Relaxed structures: LiIrNiGa

Superlattices of LiIrNiGa and LiRuNiGa were built with (001) interfaces. Each has n planes of Ir and then n of Ru, and n was varied. Each stands free: its atoms and lattice relaxed, so the two kinds of layer share one in-plane lattice. The two pure crystals are given unstrained, in the same structure.

LiIrNiGa (F-43m), relaxed in r2SCAN (VASP):
{"group": "F-43m", "cell": {"a": 5.791}, "sites": [["Ga", "4b", 0, 0, 0.5], ["Ir", "4d", 0.25, 0.25, 0.75], ["Li", "4a", 0, 0, 0], ["Ni", "4c", 0.25, 0.25, 0.25]]}

LiIrNiGa (F-43m), relaxed in PBEsol (VASP):
{"group": "F-43m", "cell": {"a": 5.77}, "sites": [["Ga", "4b", 0, 0, 0.5], ["Ir", "4d", 0.25, 0.25, 0.75], ["Li", "4a", 0, 0, 0], ["Ni", "4c", 0.25, 0.25, 0.25]]}

Li2RuIrNi2Ga2 (P-4m2), 1 + 1 superlattice, relaxed in PBEsol (VASP):
{"group": "P-4m2", "cell": {"a": 4.074, "c": 5.767}, "sites": [["Ga", "2g", 0, 0.5, 0.7475], ["Ir", "1b", 0.5, 0.5, 0], ["Li", "2g", 0, 0.5, 0.2488], ["Ni", "1a", 0, 0, 0], ["Ni", "1c", 0.5, 0.5, 0.5], ["Ru", "1d", 0, 0, 0.5]]}

Li2RuIrNi2Ga2 (P-4m2), 2 + 2 superlattice, relaxed in r2SCAN (VASP):
{"group": "P-4m2", "cell": {"a": 4.09, "c": 11.586}, "sites": [["Ga", "1a", 0, 0, 0], ["Ga", "1d", 0, 0, 0.5], ["Ga", "2f", 0.5, 0.5, 0.2514], ["Ir", "2g", 0, 0.5, 0.874], ["Li", "1b", 0.5, 0.5, 0], ["Li", "1c", 0.5, 0.5, 0.5], ["Li", "2e", 0, 0, 0.25], ["Ni", "2g", 0, 0.5, 0.1252], ["Ni", "2g", 0, 0.5, 0.6248], ["Ru", "2g", 0, 0.5, 0.3769]]}

Li2RuIrNi2Ga2 (P-4m2), 2 + 2 superlattice, relaxed in PBEsol (VASP):
{"group": "P-4m2", "cell": {"a": 4.073, "c": 11.539}, "sites": [["Ga", "1a", 0, 0, 0], ["Ga", "1d", 0, 0, 0.5], ["Ga", "2f", 0.5, 0.5, 0.2516], ["Ir", "2g", 0, 0.5, 0.874], ["Li", "1b", 0.5, 0.5, 0], ["Li", "1c", 0.5, 0.5, 0.5], ["Li", "2e", 0, 0, 0.2502], ["Ni", "2g", 0, 0.5, 0.1253], ["Ni", "2g", 0, 0.5, 0.6247], ["Ru", "2g", 0, 0.5, 0.3767]]}

LiRuNiGa (F-43m), relaxed in PBEsol (VASP):
{"group": "F-43m", "cell": {"a": 5.757}, "sites": [["Ga", "4b", 0, 0, 0.5], ["Li", "4a", 0, 0, 0], ["Ni", "4c", 0.25, 0.25, 0.25], ["Ru", "4d", 0.25, 0.25, 0.75]]}
